Relaxed structures: AuAl

The crystal structure of AuAl was changed from P21/m to CsCl type or CuPt type. The composition was held, and the atoms and the lattice relaxed within each structure's symmetry.

AuAl (Pm-3m), unstable to distortion according to a learned potential, relaxed in PBE (GPAW):
{"group": "Pm-3m", "cell": {"a": 3.223}, "sites": [["Al", "1a", 0, 0, 0], ["Au", "1b", 0.5, 0.5, 0.5]]}

AuAl (R-3m), relaxed in PBE (GPAW):
{"group": "R-3m", "cell": {"a": 3.185, "c": 11.988}, "sites": [["Al", "3a", 0, 0, 0], ["Au", "3b", 0, 0, 0.5]]}
